Tetragonal Hf2ZnSi from first principles

This crystal was derived from Sc2ZnPb (P4/mmm; itself made from TiAl by substitution) by replacing Pb by Si, then replacing Sc by Hf.

VASP relaxed the cell in PBEsol, with PBE PAW potentials (Si, Zn, Hf_pv), a 500 eV cutoff, Gaussian smearing of 0.1 eV. A copy was also relaxed with the machine-learned potential MACE-MPA-0 and r2SCAN (GPAW).

Computing times, on virtual CPUs of a shared server
Method | k-points | One run
PBEsol (VASP) | 10×10×6 | not given
r2SCAN (GPAW) | 10×10×6 | 3.3 min on 2 CPUs
MACE-MPA-0 | n/a | under 1 s on 1 CPU
One run is the wall time to compute the 4-atom cell from scratch, at fixed geometry with those k-points, plus any analysis of its bands, orbitals and charges, which differs between methods.

A machine-learned potential finds that this structure, once disturbed, distorts and gains at least 53 meV per atom. The density of states is a broadened average over interpolated bands, and can be 20% or more from the value at the Fermi level itself. The Fermi velocity is from interpolated bands, which at times puts it 10 to 20% too low.

The crystal is tetragonal (P4/mmm). Its primitive cell in POSCAR format:
Hf2ZnSi
1.0
3.4494 0 0
0 0 -3.4494
0 5.7813 0
Hf Zn Si
2 1 1
Direct
0 0 0.7417
0 0 0.2583
0.5 0.5 0
0.5 0.5 0.5

At 0 K, PBEsol in the program Quantum ESPRESSO finds no imaginary vibration at the zone centre, though MACE-MPA-0 finds it unstable against strain.

Property | Method and value
Formation energy (eV/atom) | PBEsol gives −0.352, MACE-MPA-0 gives −0.335
Volume per atom (Å³) | PBEsol gives 17.20, MACE-MPA-0 gives 17.59, r2SCAN gives 17.66
Density of states at E_F (states/eV per atom) | PBEsol gives 0.44, r2SCAN gives 0.38
Highest phonon at Γ (cm⁻¹) | MACE-MPA-0 gives 248
Mean Fermi velocity (10⁵ m/s) | PBEsol gives 5.0, r2SCAN gives 5.5

It has no band gap in PBEsol, and the states at the Fermi level are mainly Hf d. With 14×14×7 k-points in place of 10×10×6, PBEsol gives a density of states at E_F of 0.48 states/eV per atom.